Relaxed structures: TaVRuAl

One point defect at a time was put into TaVRuAl: V-on-Ru antisite; Ta vacancy. The perfect cell has 32 atoms. Its lattice was held, and the atoms relaxed.

TaVRuAl (F-43m), spin-polarized, relaxed in PBEsol (GPAW):
{"group": "F-43m", "cell": {"a": 6.185}, "sites": [["Al", "4b", 0, 0, 0.5], ["Ru", "4c", 0.25, 0.25, 0.25], ["Ta", "4a", 0, 0, 0], ["V", "4d", 0.25, 0.25, 0.75]]}

A neutral V-on-Ru antisite in TaVRuAl (F-43m), 32-atom cell, spin-polarized, relaxed in r2SCAN (VASP) (doubtful):
{"group": "F-43m", "cell": {"a": 12.442}, "sites": [["Al", "16e", 0.1246, 0.1246, 0.3754], ["Al", "16e", 0.1259, 0.1259, 0.8741], ["Ru", "4b", 0, 0, 0.5], ["Ru", "24g", 0.0002, 0.25, 0.75], ["Ta", "16e", 0.1249, 0.1249, 0.6249], ["Ta", "16e", 0.1261, 0.1261, 0.1261], ["V", "4a", 0, 0, 0], ["V", "4c", 0.25, 0.25, 0.25], ["V", "4d", 0.25, 0.25, 0.75], ["V", "24f", 0, 0, 0.2474]]}

A neutral V-on-Ru antisite in TaVRuAl (F-43m), 32-atom cell, spin-polarized, relaxed in PBEsol (GPAW) (doubtful):
{"group": "F-43m", "cell": {"a": 12.37}, "sites": [["Al", "16e", 0.1245, 0.1245, 0.3755], ["Al", "16e", 0.1254, 0.1254, 0.8746], ["Ru", "4b", 0, 0, 0.5], ["Ru", "24g", 0.0002, 0.25, 0.75], ["Ta", "16e", 0.125, 0.125, 0.625], ["Ta", "16e", 0.1262, 0.1262, 0.1262], ["V", "4a", 0, 0, 0], ["V", "4c", 0.25, 0.25, 0.25], ["V", "4d", 0.25, 0.25, 0.75], ["V", "24f", 0, 0, 0.2471]]}

A neutral Ta vacancy in TaVRuAl (F-43m), 32-atom cell, spin-polarized, relaxed in r2SCAN (VASP):
{"group": "F-43m", "cell": {"a": 12.442}, "sites": [["Al", "4c", 0.25, 0.25, 0.25], ["Al", "4d", 0.25, 0.25, 0.75], ["Al", "24f", 0, 0, 0.2522], ["Ru", "16e", 0.1245, 0.1245, 0.3755], ["Ru", "16e", 0.1285, 0.1285, 0.8715], ["Ta", "4b", 0, 0, 0.5], ["Ta", "24g", 0.0014, 0.25, 0.25], ["V", "16e", 0.1103, 0.1103, 0.1103], ["V", "16e", 0.1253, 0.1253, 0.6253]]}

A neutral Ta vacancy in TaVRuAl (F-43m), 32-atom cell, spin-polarized, relaxed in PBEsol (GPAW):
{"group": "F-43m", "cell": {"a": 12.37}, "sites": [["Al", "4c", 0.25, 0.25, 0.25], ["Al", "4d", 0.25, 0.25, 0.75], ["Al", "24f", 0, 0, 0.2522], ["Ru", "16e", 0.1245, 0.1245, 0.3755], ["Ru", "16e", 0.1284, 0.1284, 0.8716], ["Ta", "4b", 0, 0, 0.5], ["Ta", "24g", 0.0015, 0.25, 0.25], ["V", "16e", 0.1103, 0.1103, 0.1103], ["V", "16e", 0.1254, 0.1254, 0.6254]]}
